Cubic RuAuZnSn from first principles

This crystal was modelled from RuRhZnSn (F-43m) by replacing Rh by Au.

How was it computed?
Our DFT code relaxed the cell in r2SCAN, with our DFT code's soft PAW datasets, plane waves to 500 eV, Gaussian smearing of 0.1 eV. A copy was also relaxed with the hybrid HSE06 (our DFT code), PBEsol (our DFT code) and the machine-learned potential MACE-MPA-0.

Computing times, on virtual CPUs of a shared AMD EPYC server
Method | k-points | One run
r2SCAN (our DFT code) | 10×10×10 | 31 s on 1 CPU
r2SCAN (GPAW) | 10×10×10 | not given
PBEsol (our DFT code) | 10×10×10 | 24 s on 1 CPU
OFR2 (VASP) | 10×10×10 | not given
r2SCAN+SOC (our DFT code) | 10×10×10 | 50 s on 1 CPU
HSEsol (our DFT code) | 8×8×8 | 35 s on 4 CPUs
HSE06 (our DFT code) | 8×8×8 | 39 s on 4 CPUs
MACE-MPA-0 | n/a | under 1 s on 1 CPU
PBEsol+DMFT (w2dynamics) | 16×16×16 | not given
One run is the wall time to compute the 4-atom cell from scratch, at fixed geometry with those k-points, plus any analysis of its bands, orbitals and charges, which differs between methods. DMFT's k-points and times are for primitive cells, which can have fewer atoms, and one run covers its bands and all the iterations of its loop.

A machine-learned potential finds that this structure, once disturbed, distorts and gains at least 74 meV per atom. The Fermi velocity is from interpolated bands, which at times puts it 10 to 20% too low. HSE06 tends to make a metal's bands too wide and its moments too large, so a GGA is often nearer to measurement. The density of states is a broadened average over interpolated bands, and can be 20% or more from the value at the Fermi level itself.

What does the calculation predict?
Property | Method and value
Formation energy (eV/atom) | r2SCAN gives 0.116, HSE06 gives 0.062, PBEsol gives 0.075, MACE-MPA-0 gives 0.067
Volume per atom (Å³) | r2SCAN gives 16.30, HSE06 gives 16.28, PBEsol gives 16.08, MACE-MPA-0 gives 16.59
Density of states at E_F (states/eV per atom) | r2SCAN gives 0.70, HSE06 gives 0.61, PBEsol gives 0.74
Highest phonon at Γ (cm⁻¹) | r2SCAN gives 163, HSE06 gives 163, PBEsol gives 166, MACE-MPA-0 gives 152
Mean Fermi velocity (10⁵ m/s) | r2SCAN gives 4.8, HSE06 gives 5.5, PBEsol gives 4.6

It has no band gap in r2SCAN, and the states at the Fermi level are mainly Ru d. It has none in HSEsol or HSE06 either. Dynamical mean-field theory (PBEsol+DMFT in w2dynamics; U = 4.7 eV and J = 0.62 eV on Ru d) describes the paramagnet at 600 K. Such results depend on U and J. The paramagnet is a Fermi liquid. It has a mass enhancement of 1.3 and no large unscreened d moment.

What is known of its stability?
At 0 K, r2SCAN finds no imaginary vibration at the zone centre, though PBEsol finds it unstable against strain. In r2SCAN it is unstable against its elements.

Where are the atoms?
The crystal is cubic (F-43m). Its primitive cell in extended XYZ format, in Å:
4
Lattice="0 3.1947 3.1947 3.1947 0 3.1947 3.1947 3.1947 0" pbc="T T T"
Zn 4.792 4.792 4.792
Ru 0 0 0
Au 3.195 3.195 3.195
Sn 1.597 1.597 1.597